Computed properties of AgInSeS (R-3m)

AgInSeS was derived from AgInSe2 (R-3m) by making a 2 + 2 superlattice of Se and S (0001) planes.

We optimised the atoms and lattice with plane-wave PBEsol in our DFT code, keeping the symmetry. For comparison we relaxed it with the machine-learned potential PET-OMat-S and r2SCAN (our DFT code).

Computing times, on virtual CPUs of a shared AMD EPYC server
Method | k-points | One run
PBEsol (our DFT code) | 11×11×11 | 2 min on 1 CPU
r2SCAN (our DFT code) | 11×11×11 | 78 s on 1 CPU
mTASK (VASP) | 11×11×11 | not given
HSE06 (our DFT code) | 10×10×10 | 2.8 min on 16 CPUs
PET-OMat-S | n/a | under 1 s on 1 CPU
One run is the wall time to compute the 8-atom cell from scratch, at fixed geometry with those k-points, plus any analysis of its bands, orbitals and charges, which differs between methods.

A machine-learned potential finds that this structure, once disturbed, distorts and gains at least 27 meV per atom. PBEsol: This metal's shear constants change too much with the k-mesh or smearing to give. The formation energy's elemental references include the S8 molecule. The density of states is a broadened average over interpolated bands, and can be 20% or more from the value at the Fermi level itself. A review of the runs doubts the density of states, as the average over energy may be far from the value at the Fermi level itself, and can even change the other way.

{"space_group": "R-3m (No. 166, hexagonal axes)", "abc_angstrom": [3.847, 3.847, 38.173], "angles": [90, 90, 120], "sites": [["S", "6c", 0, 0, 0.1257], ["Se", "6c", 0, 0, 0.377], ["Ag", "3a", 0, 0, 0], ["Ag", "3b", 0, 0, 0.5], ["In", "6c", 0, 0, 0.2465]]}

At 0 K, PBEsol finds no imaginary vibration at the zone centre, though PET-OMat-S finds almost no stiffness against one strain.

Property | PBEsol | PET-OMat-S | r2SCAN
Band gap (eV) | 0.00 | n/a | 0.11
Formation energy (eV/atom) | −0.352 | −0.339 | −0.501
Volume per atom (Å³) | 20.39 | 21.65 | 21.25
Bulk modulus (GPa) | 79 | n/a | n/a
Density of states within 0.4 eV of E_F (states/eV per atom) | 0.31 | n/a | n/a

It has no band gap in PBEsol, and the states at the Fermi level are mainly Se p and S p.